Relaxed structures: YSc2AlN4

In YSc2AlN4, one Y atom in 4 was replaced by Sr or Zr. All runs used one cell of 32 atoms, in which the atoms and the lattice relaxed.

YSc2AlN4 (P2/m), relaxed in PBEsol (VASP):
{"group": "P2/m", "cell": {"a": 5.505, "b": 3.18, "c": 5.544, "beta": 109.93}, "sites": [["Al", "1a", 0, 0, 0], ["N", "2m", 0.2396, 0, 0.7382], ["N", "2n", 0.2303, 0.5, 0.2409], ["Sc", "1f", 0, 0.5, 0.5], ["Sc", "1g", 0.5, 0, 0.5], ["Y", "1e", 0.5, 0.5, 0]]}

Sr substituting for Y in YSc2AlN4 (P2/m), 1 in 4, relaxed in PBEsol (VASP):
{"group": "C2/m", "cell": {"a": 11.158, "b": 6.379, "c": 10.57, "beta": 99.72}, "sites": [["Al", "8j", 0.1177, 0.2484, 0.7485], ["N", "4i", 0.0619, 0, 0.864], ["N", "4i", 0.0634, 0.5, 0.8659], ["N", "4i", 0.1879, 0.5, 0.6329], ["N", "4i", 0.1922, 0, 0.6415], ["N", "8j", 0.0665, 0.2588, 0.3624], ["N", "8j", 0.1806, 0.2477, 0.1256], ["Sc", "4f", 0.25, 0.25, 0.5], ["Sc", "4g", 0, 0.2499, 0], ["Sc", "4i", 0.1264, 0.5, 0.2474], ["Sc", "4i", 0.1269, 0, 0.249], ["Sr", "2c", 0, 0, 0.5], ["Y", "2d", 0, 0.5, 0.5], ["Y", "4i", 0.2497, 0, 0.9995]]}

Zr substituting for Y in YSc2AlN4 (P2/m), 1 in 4, relaxed in PBEsol (VASP):
{"group": "C2/m", "cell": {"a": 11.014, "b": 6.329, "c": 10.449, "beta": 99.76}, "sites": [["Al", "8j", 0.1268, 0.2508, 0.7504], ["N", "4i", 0.0615, 0.5, 0.8626], ["N", "4i", 0.0623, 0, 0.8651], ["N", "4i", 0.1828, 0, 0.6299], ["N", "4i", 0.188, 0.5, 0.6348], ["N", "8j", 0.0625, 0.2419, 0.3739], ["N", "8j", 0.1861, 0.2518, 0.1336], ["Sc", "4f", 0.25, 0.25, 0.5], ["Sc", "4g", 0, 0.2493, 0], ["Sc", "4i", 0.1241, 0, 0.251], ["Sc", "4i", 0.1246, 0.5, 0.2512], ["Y", "2d", 0, 0.5, 0.5], ["Y", "4i", 0.2497, 0.5, 0.9995], ["Zr", "2c", 0, 0, 0.5]]}
